Relaxed structures: Sb

Hydrostatic pressure was applied to Sb. The atoms and the lattice relaxed at each pressure.

Sb (Pm-3m), unstable to distortion according to a learned potential, relaxed in r2SCAN+D3(BJ) (GPAW):
{"group": "Pm-3m", "cell": {"a": 3.061}, "sites": [["Sb", "1a", 0, 0, 0]]}

Sb (Pm-3m), at 2 GPa, relaxed in r2SCAN (VASP):
{"group": "Pm-3m", "cell": {"a": 3.054}, "sites": [["Sb", "1a", 0, 0, 0]]}

Sb (Pm-3m), at 2 GPa, relaxed in PBE+D3(BJ) (Quantum ESPRESSO):
{"group": "Pm-3m", "cell": {"a": 3.03}, "sites": [["Sb", "1a", 0, 0, 0]]}

Sb (Pm-3m), at 2 GPa, relaxed in LDA (CP2K):
{"group": "Pm-3m", "cell": {"a": 3.02}, "sites": [["Sb", "1a", 0, 0, 0]]}

Sb (Pm-3m), at 4 GPa, relaxed in r2SCAN (VASP):
{"group": "Pm-3m", "cell": {"a": 3.027}, "sites": [["Sb", "1a", 0, 0, 0]]}

Sb (Pm-3m), at 4 GPa, relaxed in PBEsol (VASP):
{"group": "Pm-3m", "cell": {"a": 3.005}, "sites": [["Sb", "1a", 0, 0, 0]]}

Sb (Pm-3m), at 4 GPa, relaxed in PBE+D3(BJ) (Quantum ESPRESSO):
{"group": "Pm-3m", "cell": {"a": 3.003}, "sites": [["Sb", "1a", 0, 0, 0]]}

Sb (Pm-3m), at 4 GPa, relaxed in LDA (CP2K):
{"group": "Pm-3m", "cell": {"a": 2.993}, "sites": [["Sb", "1a", 0, 0, 0]]}

Sb (Pm-3m), at 6 GPa, relaxed in r2SCAN (VASP):
{"group": "Pm-3m", "cell": {"a": 3.003}, "sites": [["Sb", "1a", 0, 0, 0]]}

Sb (Pm-3m), at 6 GPa, relaxed in PBE+D3(BJ) (Quantum ESPRESSO):
{"group": "Pm-3m", "cell": {"a": 2.979}, "sites": [["Sb", "1a", 0, 0, 0]]}

Sb (Pm-3m), at 8 GPa, relaxed in r2SCAN (VASP):
{"group": "Pm-3m", "cell": {"a": 2.981}, "sites": [["Sb", "1a", 0, 0, 0]]}

Sb (Pm-3m), at 8 GPa, relaxed in PBEsol (VASP):
{"group": "Pm-3m", "cell": {"a": 2.961}, "sites": [["Sb", "1a", 0, 0, 0]]}

Sb (Pm-3m), at 8 GPa, relaxed in PBE+D3(BJ) (Quantum ESPRESSO):
{"group": "Pm-3m", "cell": {"a": 2.958}, "sites": [["Sb", "1a", 0, 0, 0]]}

Sb (Pm-3m), at 8 GPa, relaxed in r2SCAN+D3(BJ) (GPAW):
{"group": "Pm-3m", "cell": {"a": 2.96}, "sites": [["Sb", "1a", 0, 0, 0]]}

Sb (Pm-3m), at 8 GPa, relaxed in LDA (CP2K):
{"group": "Pm-3m", "cell": {"a": 2.949}, "sites": [["Sb", "1a", 0, 0, 0]]}
